Cd5Hg3SSeTe6 (P1)

This crystal was built from Cd8SSeTe6 (Pmm2; itself made from Cd4SeTe3 by substitution) by replacing 37.5% of the Cd by Hg in an ordered pattern.

Method
Structure relaxed by r2SCAN in the program VASP. Also run on that structure: mBJ (VASP). Relaxed separately: PBE (Quantum ESPRESSO).

Computing times, on virtual CPUs of a shared server
Method | k-points | One run
r2SCAN (VASP) | 3×3×4 | not given
PBE (Quantum ESPRESSO) | 3×3×4 | 7.2 min on 8 CPUs
mBJ (VASP) | 3×3×4 | not given
One run is the wall time to compute the 16-atom cell from scratch, at fixed geometry with those k-points, plus any analysis of its bands, orbitals and charges, which differs between methods.

Spin-orbit coupling is left out of the properties listed below, though the crystal holds Hg and Te. The formation energy's elemental references include the S8 molecule.

Structure
The crystal is triclinic (P1). Its primitive cell in POSCAR format:
Cd5Hg3SSeTe6
1.0
9.1016 -0.0057 0.0015
-0.0057 9.1093 -0.0038
0.0011 -0.0027 6.4051
S Se Cd Hg Te
1 1 5 3 6
Direct
0.4996 0.9985 0.75
0.0002 0.0018 0.7545
0.7416 0.0005 0.9628
0.0002 0.7641 0.5133
0.2581 0.0004 0.9658
0.2503 0.5005 0.0115
0.5001 0.2302 0.5216
0.7489 0.5004 0.0162
0.0008 0.2411 0.4996
0.4999 0.7612 0.5076
0.7509 0.7625 0.2494
0.9996 0.5001 0.7505
0.7456 0.2385 0.2499
0.2489 0.7606 0.2486
0.4999 0.4992 0.7501
0.2555 0.2405 0.2487

Properties
Property | r2SCAN | mBJ | PBE
Band gap (eV) | 0.34 | 0.91 | 0.00
Formation energy (eV/atom) | −0.447 | n/a | −0.354
Volume per atom (Å³) | 33.19 | n/a | 34.37
Harmonic-mean electron mass (m_e) | 0.042 | n/a | n/a

In r2SCAN the gap is direct; the valence edge is mainly Te p; the conduction edge is mainly Cd s, Hg s and Te s.

Stability
At 0 K, the machine-learned potential MACE-MPA-0+D3(BJ) finds no imaginary vibration in a supercell of 32 atoms.